Relaxed structures: Ti2TaAlC2

In Ti2TaAlC2, every Ta atom was replaced by V, Nb or Mo. Each began in the structure of Ti2TaAlC2, and the atoms and the lattice relaxed within its symmetry.

Ti2TaAlC2 (P63mc), relaxed in r2SCAN (our DFT code):
{"group": "P6_3mc", "cell": {"a": 3.084, "c": 18.642}, "sites": [["Al", "2a", 0, 0, 0.2485], ["C", "2b", "1/3", "2/3", 0.0704], ["C", "2b", "1/3", "2/3", 0.4332], ["Ta", "2b", "1/3", "2/3", 0.8694], ["Ti", "2a", 0, 0, 0.0006], ["Ti", "2b", "1/3", "2/3", 0.6279]]}

Ti2TaAlC2 (P63mc), relaxed in rev-vdW-DF2 (VASP):
{"group": "P6_3mc", "cell": {"a": 3.088, "c": 18.579}, "sites": [["Al", "2a", 0, 0, 0.248], ["C", "2b", "1/3", "2/3", 0.0704], ["C", "2b", "1/3", "2/3", 0.4335], ["Ta", "2b", "1/3", "2/3", 0.8693], ["Ti", "2a", 0, 0, 0.0007], ["Ti", "2b", "1/3", "2/3", 0.628]]}

Ti2TaAlC2 (P63mc), relaxed in MS1 (VASP):
{"group": "P6_3mc", "cell": {"a": 3.087, "c": 18.637}, "sites": [["Al", "2a", 0, 0, 0.2489], ["C", "2b", "1/3", "2/3", 0.07], ["C", "2b", "1/3", "2/3", 0.4331], ["Ta", "2b", "1/3", "2/3", 0.8693], ["Ti", "2a", 0, 0, 0.0003], ["Ti", "2b", "1/3", "2/3", 0.6284]]}

Ti2TaAlC2 (P63mc), relaxed in r2SCAN+SOC (our DFT code):
{"group": "P6_3mc", "cell": {"a": 3.083, "c": 18.642}, "sites": [["Al", "2a", 0, 0, 0.2486], ["C", "2b", "1/3", "2/3", 0.0704], ["C", "2b", "1/3", "2/3", 0.4331], ["Ta", "2b", "1/3", "2/3", 0.8694], ["Ti", "2a", 0, 0, 0.0006], ["Ti", "2b", "1/3", "2/3", 0.6279]]}

Ti2TaAlC2 (P63mc), relaxed in HSE06 (our DFT code):
{"group": "P6_3mc", "cell": {"a": 3.073, "c": 18.572}, "sites": [["Al", "2a", 0, 0, 0.2483], ["C", "2b", "1/3", "2/3", 0.0704], ["C", "2b", "1/3", "2/3", 0.4338], ["Ta", "2b", "1/3", "2/3", 0.8695], ["Ti", "2a", 0, 0, 0.0004], ["Ti", "2b", "1/3", "2/3", 0.6276]]}

Ti2VAlC2 (P63mc), relaxed in PBEsol (our DFT code):
{"group": "P6_3mc", "cell": {"a": 2.999, "c": 18.158}, "sites": [["Al", "2a", 0, 0, 0.2544], ["C", "2b", "1/3", "2/3", 0.0689], ["C", "2b", "1/3", "2/3", 0.4272], ["Ti", "2a", 0, 0, 0.4983], ["Ti", "2b", "1/3", "2/3", 0.6291], ["V", "2b", "1/3", "2/3", 0.872]]}

Ti2VAlC2 (P63mc), relaxed in rev-vdW-DF2 (VASP):
{"group": "P6_3mc", "cell": {"a": 3.019, "c": 18.222}, "sites": [["Al", "2a", 0, 0, 0.2544], ["C", "2b", "1/3", "2/3", 0.0691], ["C", "2b", "1/3", "2/3", 0.427], ["Ti", "2a", 0, 0, 0.4984], ["Ti", "2b", "1/3", "2/3", 0.6296], ["V", "2b", "1/3", "2/3", 0.8715]]}

Ti2VAlC2 (P63mc), relaxed in r2SCAN+SOC (our DFT code):
{"group": "P6_3mc", "cell": {"a": 3.015, "c": 18.289}, "sites": [["Al", "2a", 0, 0, 0.2546], ["C", "2b", "1/3", "2/3", 0.0691], ["C", "2b", "1/3", "2/3", 0.4268], ["Ti", "2a", 0, 0, 0.4984], ["Ti", "2b", "1/3", "2/3", 0.6294], ["V", "2b", "1/3", "2/3", 0.8717]]}

Ti2VAlC2 (P63mc), relaxed in HSE06 (our DFT code):
{"group": "P6_3mc", "cell": {"a": 2.997, "c": 18.195}, "sites": [["Al", "2a", 0, 0, 0.2549], ["C", "2b", "1/3", "2/3", 0.069], ["C", "2b", "1/3", "2/3", 0.4265], ["Ti", "2a", 0, 0, 0.4985], ["Ti", "2b", "1/3", "2/3", 0.6294], ["V", "2b", "1/3", "2/3", 0.8716]]}

Ti2NbAlC2 (P63mc), relaxed in PBEsol (our DFT code):
{"group": "P6_3mc", "cell": {"a": 3.073, "c": 18.555}, "sites": [["Al", "2a", 0, 0, 0.2481], ["C", "2b", "1/3", "2/3", 0.0701], ["C", "2b", "1/3", "2/3", 0.434], ["Nb", "2b", "1/3", "2/3", 0.87], ["Ti", "2a", 0, 0, 0.0006], ["Ti", "2b", "1/3", "2/3", 0.6272]]}

Ti2NbAlC2 (P63mc), relaxed in rev-vdW-DF2 (VASP):
{"group": "P6_3mc", "cell": {"a": 3.095, "c": 18.628}, "sites": [["Al", "2a", 0, 0, 0.2479], ["C", "2b", "1/3", "2/3", 0.0704], ["C", "2b", "1/3", "2/3", 0.4343], ["Nb", "2b", "1/3", "2/3", 0.8692], ["Ti", "2a", 0, 0, 0.0005], ["Ti", "2b", "1/3", "2/3", 0.6276]]}

Ti2NbAlC2 (P63mc), relaxed in r2SCAN+SOC (our DFT code):
{"group": "P6_3mc", "cell": {"a": 3.09, "c": 18.699}, "sites": [["Al", "2a", 0, 0, 0.2483], ["C", "2b", "1/3", "2/3", 0.0703], ["C", "2b", "1/3", "2/3", 0.4338], ["Nb", "2b", "1/3", "2/3", 0.8696], ["Ti", "2a", 0, 0, 0.0005], ["Ti", "2b", "1/3", "2/3", 0.6274]]}

Ti2NbAlC2 (P63mc), relaxed in HSE06 (our DFT code):
{"group": "P6_3mc", "cell": {"a": 3.075, "c": 18.616}, "sites": [["Al", "2a", 0, 0, 0.2485], ["C", "2b", "1/3", "2/3", 0.0703], ["C", "2b", "1/3", "2/3", 0.4341], ["Nb", "2b", "1/3", "2/3", 0.8697], ["Ti", "2a", 0, 0, 0.0001], ["Ti", "2b", "1/3", "2/3", 0.6272]]}

Ti2MoAlC2 (P63mc), relaxed in rev-vdW-DF2 (VASP):
{"group": "P6_3mc", "cell": {"a": 3.04, "c": 18.47}, "sites": [["Al", "2a", 0, 0, 0.2513], ["C", "2b", "1/3", "2/3", 0.0698], ["C", "2b", "1/3", "2/3", 0.4316], ["Mo", "2b", "1/3", "2/3", 0.8691], ["Ti", "2a", 0, 0, 0.4987], ["Ti", "2b", "1/3", "2/3", 0.6294]]}

Ti2MoAlC2 (P63mc), relaxed in MS1 (VASP):
{"group": "P6_3mc", "cell": {"a": 3.045, "c": 18.515}, "sites": [["Al", "2a", 0, 0, 0.252], ["C", "2b", "1/3", "2/3", 0.0695], ["C", "2b", "1/3", "2/3", 0.4317], ["Mo", "2b", "1/3", "2/3", 0.8688], ["Ti", "2a", 0, 0, 0.4983], ["Ti", "2b", "1/3", "2/3", 0.6297]]}

Ti2MoAlC2 (P63mc), relaxed in r2SCAN+SOC (our DFT code):
{"group": "P6_3mc", "cell": {"a": 3.04, "c": 18.526}, "sites": [["Al", "2a", 0, 0, 0.2517], ["C", "2b", "1/3", "2/3", 0.0698], ["C", "2b", "1/3", "2/3", 0.4317], ["Mo", "2b", "1/3", "2/3", 0.8692], ["Ti", "2a", 0, 0, 0.4985], ["Ti", "2b", "1/3", "2/3", 0.6291]]}
